Relaxed structures: W2Mo2Se7Te

Biaxial strain was applied to W2Mo2Se7Te in the (100) plane. Positive strain is tensile. Indices refer to the conventional cell of the ordered crystal (Pm). The atoms and the rest of the lattice relaxed, so that the only stress is the imposed one.

W2Mo2Se7Te (Pm), -1.5% biaxial strain in the (100) plane, relaxed in rev-vdW-DF2 (VASP):
{"group": "Pm", "cell": {"a": 6.95, "b": 3.284, "c": 11.372, "beta": 105.64}, "sites": [["Mo", "1a", 0.9974, 0, 0.1685], ["Mo", "1b", 0.9986, 0.5, 0.9128], ["Se", "1a", 0.2494, 0, 0.3781], ["Se", "1a", 0.2505, 0, 0.8706], ["Se", "1a", 0.7432, 0, 0.7909], ["Se", "1a", 0.7444, 0, 0.2928], ["Se", "1b", 0.2485, 0.5, 0.6252], ["Se", "1b", 0.74, 0.5, 0.5409], ["Se", "1b", 0.7513, 0.5, 0.0406], ["Te", "1b", 0.2832, 0.5, 0.1292], ["W", "1a", 0.9938, 0, 0.6654], ["W", "1b", 0.9956, 0.5, 0.4176]]}

W2Mo2Se7Te (Pm), -0.75% biaxial strain in the (100) plane, relaxed in rev-vdW-DF2 (VASP):
{"group": "Pm", "cell": {"a": 6.92, "b": 3.309, "c": 11.459, "beta": 105.83}, "sites": [["Mo", "1a", 0.9973, 0, 0.1686], ["Mo", "1b", 0.9985, 0.5, 0.9125], ["Se", "1a", 0.2493, 0, 0.3781], ["Se", "1a", 0.2505, 0, 0.8706], ["Se", "1a", 0.7431, 0, 0.7907], ["Se", "1a", 0.7444, 0, 0.2931], ["Se", "1b", 0.2486, 0.5, 0.6252], ["Se", "1b", 0.7402, 0.5, 0.541], ["Se", "1b", 0.7515, 0.5, 0.0406], ["Te", "1b", 0.2829, 0.5, 0.1291], ["W", "1a", 0.994, 0, 0.6654], ["W", "1b", 0.9957, 0.5, 0.4178]]}

W2Mo2Se7Te (Pm), +0.75% biaxial strain in the (100) plane, relaxed in rev-vdW-DF2 (VASP):
{"group": "Pm", "cell": {"a": 6.862, "b": 3.359, "c": 11.632, "beta": 106.23}, "sites": [["Mo", "1a", 0.9969, 0, 0.1689], ["Mo", "1b", 0.9984, 0.5, 0.912], ["Se", "1a", 0.2493, 0, 0.3783], ["Se", "1a", 0.2506, 0, 0.8705], ["Se", "1a", 0.7429, 0, 0.7901], ["Se", "1a", 0.7445, 0, 0.2936], ["Se", "1b", 0.2488, 0.5, 0.6254], ["Se", "1b", 0.7406, 0.5, 0.5411], ["Se", "1b", 0.7516, 0.5, 0.0404], ["Te", "1b", 0.2821, 0.5, 0.129], ["W", "1a", 0.9942, 0, 0.6654], ["W", "1b", 0.996, 0.5, 0.418]]}

W2Mo2Se7Te (Pm), +1.5% biaxial strain in the (100) plane, relaxed in rev-vdW-DF2 (VASP):
{"group": "Pm", "cell": {"a": 6.833, "b": 3.384, "c": 11.719, "beta": 106.42}, "sites": [["Mo", "1a", 0.9967, 0, 0.169], ["Mo", "1b", 0.9983, 0.5, 0.9117], ["Se", "1a", 0.2493, 0, 0.3783], ["Se", "1a", 0.2508, 0, 0.8704], ["Se", "1a", 0.7428, 0, 0.7899], ["Se", "1a", 0.7445, 0, 0.2939], ["Se", "1b", 0.2489, 0.5, 0.6254], ["Se", "1b", 0.7408, 0.5, 0.5412], ["Se", "1b", 0.7517, 0.5, 0.0403], ["Te", "1b", 0.2818, 0.5, 0.1289], ["W", "1a", 0.9944, 0, 0.6654], ["W", "1b", 0.9961, 0.5, 0.4182]]}

W2Mo2Se7Te (Pm), +1.5% biaxial strain in the (100) plane, other dimensions held, relaxed in rev-vdW-DF2 (VASP):
{"group": "Pm", "cell": {"a": 6.901, "b": 3.384, "c": 11.719, "beta": 106.26}, "sites": [["Mo", "1a", 0.9973, 0, 0.1691], ["Mo", "1b", 0.9986, 0.5, 0.9118], ["Se", "1a", 0.2466, 0, 0.3781], ["Se", "1a", 0.2482, 0, 0.8699], ["Se", "1a", 0.7455, 0, 0.7905], ["Se", "1a", 0.7467, 0, 0.294], ["Se", "1b", 0.2459, 0.5, 0.6249], ["Se", "1b", 0.743, 0.5, 0.5415], ["Se", "1b", 0.7546, 0.5, 0.0409], ["Te", "1b", 0.2797, 0.5, 0.1286], ["W", "1a", 0.9941, 0, 0.6654], ["W", "1b", 0.9957, 0.5, 0.418]]}
